ZrPtIn (P63/mmc)

This crystal was built from ZrAuIn (P63/mmc) by replacing Au by Pt.

r2SCAN: meta-GGA DFT (our DFT code), gave the structure
PBEsol: plane-wave DFT (our DFT code), relaxed for itself

Computing times, on virtual CPUs of a shared AMD EPYC server
Method | k-points | One run
r2SCAN (our DFT code) | 10×10×7 | 43 s on 1 CPU
PBEsol (our DFT code) | 10×10×7 | 21 s on 1 CPU
MS0 (VASP) | 10×10×7 | not given
r2SCAN+rVV10 (our DFT code) | 10×10×7 | 22 s on 1 CPU
HSE06 (our DFT code) | 8×8×6 | 37 s on 6 CPUs
HISS (our DFT code) | 8×8×6 | 34 s on 6 CPUs
One run is the wall time to compute the 6-atom cell from scratch, at fixed geometry with those k-points, plus any analysis of its bands, orbitals and charges, which differs between methods.

A machine-learned potential finds that this structure, once disturbed, distorts and gains at least 16 meV per atom. The plasma energy is the unscreened one, from the bands' slopes on the Fermi surface, which was sampled on a fine grid of its own, and not on the k-mesh. It is not the plasmon's energy, which is shifted by transitions between bands. Among metals that have been measured, Drude fits to optical data mostly come within 10% of such values for simple and noble metals. They are up to about 40% lower for transition metals and their compounds, and lower still for strongly correlated ones. The mean over directions is a root mean square. Spin-orbit coupling can matter with Pt: in tests on metals with 5d elements, it lowered the plasma energy by 5% typically and 17% at most. The product ρλ of resistivity and mean free path follows from the Fermi surface alone, which was sampled on a fine grid of its own, and not on the k-mesh. It assumes one mean free path λ for all electrons, and gives neither ρ nor λ by itself. The smaller it is, the less resistivity a thin film's or wire's surfaces add. As a guide to real films it is rough: among metals that have been measured, fits to resistivity against thickness match it for some, and are larger for most, at times tenfold. The mean over directions is a harmonic one, and can be far from the value in any one direction: here the values in the basal plane and along c differ by a factor of up to 2.0. Spin-orbit coupling can matter with Pt: in tests on W and Pt, it raised ρλ by 10 to 25%.

Hexagonal, P63/mmc (No. 194), with a = 4.761 Å, c = 5.927 Å
Zr 2c (1/3, 2/3, 1/4)
In 2a (0, 0, 0)
Pt 2d (2/3, 1/3, 1/4)

At 0 K, PBEsol finds no imaginary vibration at the zone centre, though the machine-learned potential PET-OMAD-S finds it unstable, with imaginary vibration in a supercell of 48 atoms (down to 39i cm⁻¹).

Property | r2SCAN | PBEsol
Formation energy (eV/atom) | −0.862 | −0.780
Volume per atom (Å³) | 19.39 | 18.97
Drude plasma energy (mean over directions), in eV | 4.79 | 4.70
Resistivity times mean free path, ρλ (mean over directions), in 10⁻¹⁶ Ω m² | 14.4 | 14.3

It has no band gap in r2SCAN. It has none in HSE06 or HISS either.